Relaxed structures: Sr2Ag2AsPb

Films of Sr2Ag2AsPb with (11-20) faces were cut to different thicknesses. Each has the bulk's composition, and bare surfaces. Indices refer to the conventional cell of the ordered crystal (P-6m2). The in-plane lattice was held at the bulk's, and all atoms relaxed.

The (11-20) surface of Sr2Ag2AsPb (P-6m2), 4.7 Å film, relaxed in PBE (VASP):
12
Lattice="8.9685 0 0 0 8.1551 0 0 0 15.354" pbc="T T F"
Pb 4.484 6.645 6.089
Ag 0 7.078 6.365
Ag 4.484 1.291 6.699
As 0 1.547 6.824
Sr 2.131 3.952 6.818
Sr 6.837 3.952 6.818
As 0 5.624 8.53
Sr 2.131 8.03 8.536
Sr 6.837 8.03 8.536
Ag 4.484 5.368 8.655
Ag 0 3.001 8.989
Pb 4.484 2.567 9.265

The (11-20) surface of Sr2Ag2AsPb (P-6m2), 7.1 Å film, relaxed in PBE (VASP):
18
Lattice="8.9685 0 0 0 8.1551 0 0 0 17.7079" pbc="T T F"
Pb 4.484 6.558 6.156
As 0 1.556 6.448
Ag 4.484 1.17 6.56
Sr 2.083 3.937 6.719
Sr 6.885 3.937 6.719
Ag 0 7.159 6.852
Sr 2.237 0.101 8.854
Sr 6.732 0.101 8.854
Ag 0 2.507 8.854
Pb 4.484 2.85 8.854
As 0 5.376 8.854
Ag 4.484 5.672 8.854
Ag 0 7.159 10.856
Sr 2.083 3.937 10.989
Sr 6.885 3.937 10.989
Ag 4.484 1.17 11.148
As 0 1.556 11.26
Pb 4.484 6.558 11.552

The (11-20) surface of Sr2Ag2AsPb (P-6m2), 9.4 Å film, relaxed in PBE (VASP):
24
Lattice="8.9685 0 0 0 8.1551 0 0 0 20.0619" pbc="T T F"
Pb 4.484 6.533 5.928
Ag 4.484 1.091 6.653
As 0 1.557 6.697
Ag 0 7.117 6.69
Sr 2.083 3.927 6.772
Sr 6.885 3.927 6.772
Ag 4.484 5.61 8.607
As 0 5.411 8.713
Sr 2.131 0.068 8.812
Sr 6.838 0.068 8.812
Pb 4.484 2.789 8.944
Ag 0 2.68 9.088
Ag 0 6.758 10.974
Pb 4.484 6.866 11.118
Sr 2.131 4.145 11.25
Sr 6.838 4.145 11.25
As 0 1.333 11.349
Ag 4.484 1.532 11.455
Sr 2.083 8.004 13.29
Sr 6.885 8.004 13.29
Ag 0 3.039 13.372
Ag 4.484 5.168 13.409
As 0 5.634 13.365
Pb 4.484 2.456 14.134
